Relaxed structures: YHf2Zr

A uniaxial stress strained YHf2Zr along [001]. Positive strain is tensile. Indices refer to the conventional cell of the ordered crystal (Pmm2). On the hexagonal axes of the simpler crystal in which Zr and Y aren't told apart, [001] is of the type <10-10>. The atoms and the rest of the lattice relaxed, so that the only stress is the imposed one.

YHf2Zr (Pmm2), relaxed in revPBE (VASP):
{"group": "Pmm2", "cell": {"a": 3.316, "b": 5.225, "c": 5.789}, "sites": [["Hf", "1b", 0, 0.5, 0.6554], ["Hf", "1d", 0.5, 0.5, 0.1845], ["Y", "1a", 0, 0, 0.996], ["Zr", "1c", 0.5, 0, 0.4974]]}

YHf2Zr (Pmm2), +1.2% uniaxial strain along [001], relaxed in PBEsol (our DFT code):
{"group": "Pmm2", "cell": {"a": 3.238, "b": 5.114, "c": 5.734}, "sites": [["Hf", "1b", 0, 0.5, 0.6574], ["Hf", "1d", 0.5, 0.5, 0.1861], ["Y", "1a", 0, 0, 0.9943], ["Zr", "1c", 0.5, 0, 0.4956]]}

YHf2Zr (Pmm2), +1.2% uniaxial strain along [001], relaxed in revPBE (VASP):
{"group": "Pmm2", "cell": {"a": 3.307, "b": 5.211, "c": 5.859}, "sites": [["Hf", "1b", 0, 0.5, 0.6557], ["Hf", "1d", 0.5, 0.5, 0.1872], ["Y", "1a", 0, 0, 0.9946], ["Zr", "1c", 0.5, 0, 0.4959]]}

YHf2Zr (Pmm2), +1.2% uniaxial strain along [001], relaxed in r2SCAN (our DFT code):
{"group": "Pmm2", "cell": {"a": 3.288, "b": 5.172, "c": 5.833}, "sites": [["Hf", "1b", 0, 0.5, 0.6569], ["Hf", "1d", 0.5, 0.5, 0.1868], ["Y", "1a", 0, 0, 0.9944], ["Zr", "1c", 0.5, 0, 0.4952]]}

YHf2Zr (Pmm2), +1.2% uniaxial strain along [001], relaxed in PBE (SIESTA):
{"group": "Pmm2", "cell": {"a": 3.28, "b": 5.186, "c": 5.815}, "sites": [["Hf", "1b", 0, 0.5, 0.6573], ["Hf", "1d", 0.5, 0.5, 0.1863], ["Y", "1a", 0, 0, 0.9942], ["Zr", "1c", 0.5, 0, 0.4956]]}

YHf2Zr (Pmm2), +2.4% uniaxial strain along [001], relaxed in PBEsol (our DFT code):
{"group": "Pmm2", "cell": {"a": 3.231, "b": 5.098, "c": 5.802}, "sites": [["Hf", "1b", 0, 0.5, 0.6576], ["Hf", "1d", 0.5, 0.5, 0.1886], ["Y", "1a", 0, 0, 0.9927], ["Zr", "1c", 0.5, 0, 0.4944]]}

YHf2Zr (Pmm2), +2.4% uniaxial strain along [001], relaxed in revPBE (VASP):
{"group": "Pmm2", "cell": {"a": 3.299, "b": 5.195, "c": 5.928}, "sites": [["Hf", "1b", 0, 0.5, 0.6558], ["Hf", "1d", 0.5, 0.5, 0.1899], ["Y", "1a", 0, 0, 0.9931], ["Zr", "1c", 0.5, 0, 0.4946]]}

YHf2Zr (Pmm2), +2.4% uniaxial strain along [001], relaxed in r2SCAN (our DFT code):
{"group": "Pmm2", "cell": {"a": 3.279, "b": 5.158, "c": 5.902}, "sites": [["Hf", "1b", 0, 0.5, 0.6573], ["Hf", "1d", 0.5, 0.5, 0.1896], ["Y", "1a", 0, 0, 0.9927], ["Zr", "1c", 0.5, 0, 0.4937]]}

YHf2Zr (Pmm2), +2.4% uniaxial strain along [001], relaxed in PBE (SIESTA):
{"group": "Pmm2", "cell": {"a": 3.271, "b": 5.171, "c": 5.884}, "sites": [["Hf", "1b", 0, 0.5, 0.6575], ["Hf", "1d", 0.5, 0.5, 0.1891], ["Y", "1a", 0, 0, 0.9926], ["Zr", "1c", 0.5, 0, 0.4942]]}

YHf2Zr (Pmm2), +3.6% uniaxial strain along [001], relaxed in PBEsol (our DFT code):
{"group": "Pmm2", "cell": {"a": 3.224, "b": 5.082, "c": 5.87}, "sites": [["Hf", "1b", 0, 0.5, 0.6576], ["Hf", "1d", 0.5, 0.5, 0.1913], ["Y", "1a", 0, 0, 0.9911], ["Zr", "1c", 0.5, 0, 0.4933]]}

YHf2Zr (Pmm2), +3.6% uniaxial strain along [001], relaxed in revPBE (VASP):
{"group": "Pmm2", "cell": {"a": 3.292, "b": 5.18, "c": 5.998}, "sites": [["Hf", "1b", 0, 0.5, 0.6556], ["Hf", "1d", 0.5, 0.5, 0.1928], ["Y", "1a", 0, 0, 0.9915], ["Zr", "1c", 0.5, 0, 0.4934]]}

YHf2Zr (Pmm2), +3.6% uniaxial strain along [001], relaxed in r2SCAN (our DFT code):
{"group": "Pmm2", "cell": {"a": 3.271, "b": 5.143, "c": 5.971}, "sites": [["Hf", "1b", 0, 0.5, 0.6574], ["Hf", "1d", 0.5, 0.5, 0.1925], ["Y", "1a", 0, 0, 0.991], ["Zr", "1c", 0.5, 0, 0.4924]]}

YHf2Zr (Pmm2), +3.6% uniaxial strain along [001], relaxed in PBE (SIESTA):
{"group": "Pmm2", "cell": {"a": 3.264, "b": 5.155, "c": 5.953}, "sites": [["Hf", "1b", 0, 0.5, 0.6575], ["Hf", "1d", 0.5, 0.5, 0.192], ["Y", "1a", 0, 0, 0.9909], ["Zr", "1c", 0.5, 0, 0.493]]}

YHf2Zr (Pmm2), +3.6% uniaxial strain along [001], other dimensions held, relaxed in PBEsol (our DFT code):
{"group": "Pmm2", "cell": {"a": 3.246, "b": 5.13, "c": 5.87}, "sites": [["Hf", "1b", 0, 0.5, 0.6563], ["Hf", "1d", 0.5, 0.5, 0.1911], ["Y", "1a", 0, 0, 0.9921], ["Zr", "1c", 0.5, 0, 0.4938]]}

YHf2Zr (Pmm2), +3.6% uniaxial strain along [001], other dimensions held, relaxed in revPBE (VASP):
{"group": "Pmm2", "cell": {"a": 3.316, "b": 5.225, "c": 5.998}, "sites": [["Hf", "1b", 0, 0.5, 0.6544], ["Hf", "1d", 0.5, 0.5, 0.1927], ["Y", "1a", 0, 0, 0.9924], ["Zr", "1c", 0.5, 0, 0.4939]]}

YHf2Zr (Pmm2), +3.6% uniaxial strain along [001], other dimensions held, relaxed in r2SCAN (our DFT code):
{"group": "Pmm2", "cell": {"a": 3.298, "b": 5.187, "c": 5.971}, "sites": [["Hf", "1b", 0, 0.5, 0.656], ["Hf", "1d", 0.5, 0.5, 0.1922], ["Y", "1a", 0, 0, 0.9921], ["Zr", "1c", 0.5, 0, 0.493]]}

YHf2Zr (Pmm2), +3.6% uniaxial strain along [001], other dimensions held, relaxed in PBE (SIESTA):
{"group": "Pmm2", "cell": {"a": 3.289, "b": 5.201, "c": 5.953}, "sites": [["Hf", "1b", 0, 0.5, 0.6561], ["Hf", "1d", 0.5, 0.5, 0.1918], ["Y", "1a", 0, 0, 0.9919], ["Zr", "1c", 0.5, 0, 0.4936]]}
